Zr3Pt2NiAl3 (P-62m)

The starting structure is a calculated one from the Open Quantum Materials Database.

How was it computed?
Structure relaxed by r2SCAN in the program VASP. Also run on that structure: the hybrid HSE06 (VASP). Relaxed separately: PBEsol (VASP).

Computing times, on virtual CPUs of a shared Intel Xeon server
Method | k-points | One run
r2SCAN (VASP) | 5×5×9 | not given
r2SCAN (GPAW) | 5×5×9 | 1.8 min on 6 CPUs
PBEsol (VASP) | 5×5×9 | not given
TPSS (VASP) | 5×5×9 | not given
MS0 (VASP) | 5×5×9 | not given
HSE06 (VASP) | 6×6×8 | not given
One run is the wall time to compute the 9-atom cell from scratch, at fixed geometry with those k-points, plus any analysis of its bands, orbitals and charges, which differs between methods. HSE06 (VASP) takes its exact exchange from every second k-point along each axis.

A machine-learned potential finds that this structure, once disturbed, distorts and gains at least 5 meV per atom. The properties listed below are for a state with no moment on Ni. HSE06 tends to make a metal's bands too wide and its moments too large, so a GGA is often nearer to measurement. The density of states is a broadened average over interpolated bands, and can be 20% or more from the value at the Fermi level itself.

Where are the atoms?
The crystal is hexagonal (P-62m). Its primitive cell in JSON:
{"lattice_angstrom": [[7.0579, 0.0, 0.0], [-3.5289, 6.1123, 0.0], [0.0, 0.0, 3.5692]], "species": ["Al", "Al", "Al", "Ni", "Zr", "Zr", "Zr", "Pt", "Pt"], "fractional": [[0.0, 0.2422, 0.5], [0.2422, 0.0, 0.5], [0.7578, 0.7578, 0.5], [0.0, 0.0, 0.0], [0.0, 0.6016, 0.0], [0.6016, 0.0, 0.0], [0.3984, 0.3984, 0.0], [0.6667, 0.3333, 0.5], [0.3333, 0.6667, 0.5]]}

What does the calculation predict?
Property | Method and value
Formation energy (eV/atom) | r2SCAN gives −0.997, PBEsol gives −0.929
Volume per atom (Å³) | r2SCAN gives 17.11, PBEsol gives 16.82
Density of states within 0.4 eV of E_F (states/eV per atom) | r2SCAN gives 0.40, HSE06 gives 0.25, PBEsol gives 0.45

It has no band gap in r2SCAN, and the states at the Fermi level are mainly Zr d and Pt d. It has none in HSE06 either. The force field EAM has no result, as it relaxes the crystal to another structure.

What is known of its stability?
At 0 K, the machine-learned potential MACE-MPA-0 finds it unstable, with imaginary vibration in a supercell of 18 atoms (down to 41i cm⁻¹).